GdCuPt6O8 (Pm-3)

The starting structure is that of NaTbPd6O8 (Pm-3), with Tb replaced by Gd, Pd replaced by Pt, and Na replaced by Cu.

Method
VASP relaxed the atoms and the lattice in PBE+U, with PBE PAW potentials (O, Cu, Gd, Pt), a 520 eV cutoff, Gaussian smearing of 0.05 eV, U = 6 eV on Gd f and 4×4×4 k-points along the computed cell's own vectors. The spins are collinear and spin–orbit coupling is left out, so no moment has an orbital part. An atom's moment is the part within a sphere round it, so the atoms' moments needn't add up to the cell's.

Computing times, on virtual CPUs of a shared server
Method | k-points | Work | Runs | Total CPU time
PBE+U (VASP) | 4×4×4 | 1 cell of 16 atoms, relaxed | 2 | 13 min
A total includes any relaxation, mostly from another method's geometry, and further runs for band edges, spin states, other properties or references, whose cells and meshes can differ.

A machine-learned potential finds that the relaxed structure, once disturbed, distorts and gains about 12 meV per atom or more. The PBE+U formation energy is against the pure elements, each relaxed by the same method. It includes the fitted corrections of Wang et al. (2021) that the Materials Project uses: −0.687 eV for each O. In a test on known compounds, such values lay typically 0.05 eV per atom from measured enthalpies, and over 0.18 in one case of ten. It doesn't show whether the crystal is stable against other compounds.

Results
Net spin moment of the 16-atom cell: PBE+U gives 6.98 μB
Formation energy: PBE+U gives −1.090 eV/atom
Volume: PBE+U gives 12.51 Å³ per atom

In PBE+U the state given has parallel spins, and no gap or one of under 0.1 eV. Its spins started with sizes of 1 μB on Cu and 7 μB on Gd. The crystal was relaxed from a start with parallel spins. No other order was tried, so the true one is left open. The relaxation kept the symmetry of the atoms and their starting spins. Any distortions of under 0.02 Å were then averaged out.

Structure
The crystal is cubic (Pm-3). Its 16-atom cell in POSCAR format:
GdCuPt6O8
1.0
5.8493 0 0
0 5.8493 0
0 0 5.8493
O Cu Gd Pt
8 1 1 6
Direct
0.2451 0.2451 0.2451
0.7549 0.7549 0.7549
0.7549 0.7549 0.2451
0.7549 0.2451 0.7549
0.2451 0.2451 0.7549
0.2451 0.7549 0.2451
0.2451 0.7549 0.7549
0.7549 0.2451 0.2451
0.5 0.5 0.5
0 0 0
0.2529 0 0.5
0.7471 0 0.5
0.5 0.2529 0
0.5 0.7471 0
0 0.5 0.2529
0 0.5 0.7471

Spin moments in μB, in the same order of atoms:
PBE+U: 0.00 0.00 0.00 0.00 0.00 0.00 0.00 0.00 0.00 6.84 0.00 0.00 0.00 0.00 0.00 0.00